Relaxed structures: WS2

A uniaxial stress strained WS2 along [11-20]. Positive strain is tensile. The atoms and the rest of the lattice relaxed, so that the only stress is the imposed one.

WS2 (P63/mmc), -1% uniaxial strain along [11-20], relaxed in PBE+D3(BJ):
{"group": "Cmcm", "cell": {"a": 3.123, "b": 5.474, "c": 12.157}, "sites": [["S", "8f", 0, 0.3343, 0.6201], ["W", "4c", 0, 0.3331, 0.25]]}

WS2 (P63/mmc), +2% uniaxial strain along [11-20], other dimensions held, relaxed in PBE+D3(BJ):
{"group": "Cmcm", "cell": {"a": 3.217, "b": 5.463, "c": 12.141}, "sites": [["S", "8f", 0, 0.3317, 0.1212], ["W", "4c", 0, 0.3337, 0.75]]}
